CoInFeO4 (Imma)

The starting structure is Materials Project mp-1224078.

Method
VASP relaxed the atoms and the lattice in PBE+U, with PBE PAW potentials (O, Fe_pv, Co, In_d), a 520 eV cutoff, Gaussian smearing of 0.05 eV, U = 5.3 eV on Fe d, U = 3.32 eV on Co d and 5×5×5 k-points along the computed cell's own vectors. r2SCAN was run once at that geometry, with no U, from the same starting spins. The spins are collinear and spin–orbit coupling is left out, so no moment has an orbital part. An atom's moment is the part within a sphere round it, so the atoms' moments needn't add up to the cell's. In a test, such moments on V to Ni lay typically 0.2 to 0.4 μB from measured ordered moments. In a test, a search of spin orders like the one below ended with antiparallel spins for three in four known antiferromagnets, and with parallel ones for seven in eight ferromagnets.

Computing times, on virtual CPUs of a shared server
Method | k-points | Work | Runs | Total CPU time
PBE+U (VASP) | 5×5×5 | 1 cell of 14 atoms, relaxed | 12 | 2.6 h
r2SCAN (VASP) | 5×5×5 | 1 cell of 14 atoms, fixed geometry | 1 | 36 min
A total includes any relaxation, mostly from another method's geometry, and further runs for band edges, spin states, other properties or references, whose cells and meshes can differ.

The PBE+U formation energy is against the pure elements, each relaxed by the same method but with no U on Fe or Co. It includes the fitted corrections of Wang et al. (2021) that the Materials Project uses: −0.687 eV for each O, −2.256 eV for each Fe and −1.638 eV for each Co. In a test on known compounds, such values lay typically 0.05 eV per atom from measured enthalpies, and over 0.18 in one case of ten. It doesn't show whether the crystal is stable against other compounds.

Structure
The crystal is orthorhombic (Imma). Its 14-atom cell in fractional coordinates:
a, b, c = 6.221, 6.221, 6.221 Å; α, β, γ = 121.01°, 119.25°, 89.78°
O 0.2752 0.2507 0.0245
O 0.7262 0.2507 0.4755
O 0.7331 0.239 0.006
O 0.7331 0.7271 0.494
O 0.7248 0.7493 0.9755
O 0.2738 0.7493 0.5245
O 0.2669 0.761 0.994
O 0.2669 0.2729 0.506
Fe 0.5 0.5 0.5
Fe 0.5 0 0
Co 0.8749 0.1249 0.75
Co 0.1251 0.8751 0.25
In 0 0.5 0.5
In 0.5 0.5 0

Spin moments in μB, in the same order of atoms:
PBE+U: 0.13 0.13 0.04 0.04 0.13 0.13 0.04 0.04 4.28 4.28 −2.67 −2.67 0.00 0.00
r2SCAN: 0.16 0.16 0.05 0.05 0.16 0.16 0.05 0.05 4.11 4.11 −2.58 −2.58 0.00 0.00

Results
Net spin moment of the 14-atom cell: PBE+U gives 4.00 μB, r2SCAN gives 3.98 μB
Formation energy: PBE+U gives −1.670 eV/atom
Volume: PBE+U gives 12.13 Å³ per atom

In PBE+U the state given has antiparallel spins that don't cancel, and a gap at the computed k-points. Its spins started with sizes of 5 μB on Fe and 0.6 μB on Co. The crystal was first relaxed from a start with parallel spins, and two other patterns of signs were then tried at that geometry. The lower lay 61 meV per atom of Co or Fe below the first state, so it was relaxed in its turn and is the one given. The first had parallel spins, with a net moment of 16.00 μB for this cell. An order that wasn't tried may lie lower. The relaxation kept the symmetry of the atoms and their starting spins. Any distortions of under 0.02 Å were then averaged out.